Relaxed structures: Mg2BeCd3Te6

In Mg2BeCd3Te6, every Cd atom was replaced by Zn or Hg. Each began in the structure of Mg2BeCd3Te6, and the atoms and the lattice relaxed within its symmetry.

Mg2BeCd3Te6 (P3m1), relaxed in r2SCAN+SOC:
{"group": "P3m1", "cell": {"a": 4.508, "c": 22.302}, "sites": [["Be", "1b", "1/3", "2/3", 0.6687], ["Cd", "1a", 0, 0, 0.9943], ["Cd", "1b", "1/3", "2/3", 0.1678], ["Cd", "1c", "2/3", "1/3", 0.3416], ["Mg", "1a", 0, 0, 0.5116], ["Mg", "1c", "2/3", "1/3", 0.8215], ["Te", "1a", 0, 0, 0.1206], ["Te", "1a", 0, 0, 0.6373], ["Te", "1b", "1/3", "2/3", 0.2942], ["Te", "1b", "1/3", "2/3", 0.778], ["Te", "1c", "2/3", "1/3", 0.4681], ["Te", "1c", "2/3", "1/3", 0.9465]]}

Mg2BeZn3Te6 (P3m1), relaxed in r2SCAN:
{"group": "P3m1", "cell": {"a": 4.341, "c": 21.521}, "sites": [["Be", "1b", "1/3", "2/3", 0.6678], ["Mg", "1a", 0, 0, 0.5036], ["Mg", "1c", "2/3", "1/3", 0.832], ["Te", "1a", 0, 0, 0.1261], ["Te", "1a", 0, 0, 0.6339], ["Te", "1b", "1/3", "2/3", 0.2896], ["Te", "1b", "1/3", "2/3", 0.7814], ["Te", "1c", "2/3", "1/3", 0.453], ["Te", "1c", "2/3", "1/3", 0.9619], ["Zn", "1a", 0, 0, 0.0035], ["Zn", "1b", "1/3", "2/3", 0.1669], ["Zn", "1c", "2/3", "1/3", 0.3303]]}

Mg2BeZn3Te6 (P3m1), relaxed in PBEsol:
{"group": "P3m1", "cell": {"a": 4.304, "c": 21.422}, "sites": [["Be", "1b", "1/3", "2/3", 0.6673], ["Mg", "1a", 0, 0, 0.5041], ["Mg", "1c", "2/3", "1/3", 0.8326], ["Te", "1a", 0, 0, 0.1262], ["Te", "1a", 0, 0, 0.6346], ["Te", "1b", "1/3", "2/3", 0.2893], ["Te", "1b", "1/3", "2/3", 0.7805], ["Te", "1c", "2/3", "1/3", 0.4521], ["Te", "1c", "2/3", "1/3", 0.9626], ["Zn", "1a", 0, 0, 0.004], ["Zn", "1b", "1/3", "2/3", 0.1669], ["Zn", "1c", "2/3", "1/3", 0.3298]]}

Mg2BeZn3Te6 (P3m1), relaxed in r2SCAN+SOC:
{"group": "P3m1", "cell": {"a": 4.341, "c": 21.525}, "sites": [["Be", "1b", "1/3", "2/3", 0.6678], ["Mg", "1a", 0, 0, 0.5036], ["Mg", "1c", "2/3", "1/3", 0.832], ["Te", "1a", 0, 0, 0.1261], ["Te", "1a", 0, 0, 0.6339], ["Te", "1b", "1/3", "2/3", 0.2896], ["Te", "1b", "1/3", "2/3", 0.7814], ["Te", "1c", "2/3", "1/3", 0.4531], ["Te", "1c", "2/3", "1/3", 0.9619], ["Zn", "1a", 0, 0, 0.0035], ["Zn", "1b", "1/3", "2/3", 0.1669], ["Zn", "1c", "2/3", "1/3", 0.3303]]}

Mg2BeHg3Te6 (P3m1), relaxed in PBEsol:
{"group": "P3m1", "cell": {"a": 4.483, "c": 22.12}, "sites": [["Be", "1b", "1/3", "2/3", 0.6679], ["Hg", "1a", 0, 0, 0.9948], ["Hg", "1b", "1/3", "2/3", 0.1678], ["Hg", "1c", "2/3", "1/3", 0.3412], ["Mg", "1a", 0, 0, 0.5115], ["Mg", "1c", "2/3", "1/3", 0.8215], ["Te", "1a", 0, 0, 0.1207], ["Te", "1a", 0, 0, 0.638], ["Te", "1b", "1/3", "2/3", 0.294], ["Te", "1b", "1/3", "2/3", 0.7774], ["Te", "1c", "2/3", "1/3", 0.4678], ["Te", "1c", "2/3", "1/3", 0.9473]]}

Mg2BeHg3Te6 (P3m1), relaxed in r2SCAN+SOC:
{"group": "P3m1", "cell": {"a": 4.511, "c": 22.239}, "sites": [["Be", "1b", "1/3", "2/3", 0.6685], ["Hg", "1a", 0, 0, 0.9948], ["Hg", "1b", "1/3", "2/3", 0.1678], ["Hg", "1c", "2/3", "1/3", 0.3412], ["Mg", "1a", 0, 0, 0.5109], ["Mg", "1c", "2/3", "1/3", 0.8215], ["Te", "1a", 0, 0, 0.1207], ["Te", "1a", 0, 0, 0.6371], ["Te", "1b", "1/3", "2/3", 0.2941], ["Te", "1b", "1/3", "2/3", 0.7782], ["Te", "1c", "2/3", "1/3", 0.468], ["Te", "1c", "2/3", "1/3", 0.9471]]}

Mg2BeHg3Te6 (P3m1), held on the lattice of Mg2BeCd3Te6, relaxed in r2SCAN:
{"group": "P3m1", "cell": {"a": 4.508, "c": 22.301}, "sites": [["Be", "1b", "1/3", "2/3", 0.6685], ["Hg", "1a", 0, 0, 0.9945], ["Hg", "1b", "1/3", "2/3", 0.1681], ["Hg", "1c", "2/3", "1/3", 0.3421], ["Mg", "1a", 0, 0, 0.5115], ["Mg", "1c", "2/3", "1/3", 0.8211], ["Te", "1a", 0, 0, 0.1203], ["Te", "1a", 0, 0, 0.6372], ["Te", "1b", "1/3", "2/3", 0.2942], ["Te", "1b", "1/3", "2/3", 0.7778], ["Te", "1c", "2/3", "1/3", 0.4687], ["Te", "1c", "2/3", "1/3", 0.9461]]}

Mg2BeHg3Te6 (P3m1), held on the lattice of Mg2BeCd3Te6, relaxed in PBEsol:
{"group": "P3m1", "cell": {"a": 4.468, "c": 22.134}, "sites": [["Be", "1b", "1/3", "2/3", 0.6678], ["Hg", "1a", 0, 0, 0.995], ["Hg", "1b", "1/3", "2/3", 0.1681], ["Hg", "1c", "2/3", "1/3", 0.3415], ["Mg", "1a", 0, 0, 0.5117], ["Mg", "1c", "2/3", "1/3", 0.8215], ["Te", "1a", 0, 0, 0.1206], ["Te", "1a", 0, 0, 0.638], ["Te", "1b", "1/3", "2/3", 0.294], ["Te", "1b", "1/3", "2/3", 0.7771], ["Te", "1c", "2/3", "1/3", 0.4678], ["Te", "1c", "2/3", "1/3", 0.9471]]}

Mg2BeHg3Te6 (P3m1), held on the lattice of Mg2BeCd3Te6, relaxed in r2SCAN+SOC:
{"group": "P3m1", "cell": {"a": 4.508, "c": 22.302}, "sites": [["Be", "1b", "1/3", "2/3", 0.6686], ["Hg", "1a", 0, 0, 0.995], ["Hg", "1b", "1/3", "2/3", 0.168], ["Hg", "1c", "2/3", "1/3", 0.3414], ["Mg", "1a", 0, 0, 0.511], ["Mg", "1c", "2/3", "1/3", 0.8216], ["Te", "1a", 0, 0, 0.1206], ["Te", "1a", 0, 0, 0.637], ["Te", "1b", "1/3", "2/3", 0.294], ["Te", "1b", "1/3", "2/3", 0.778], ["Te", "1c", "2/3", "1/3", 0.4679], ["Te", "1c", "2/3", "1/3", 0.947]]}
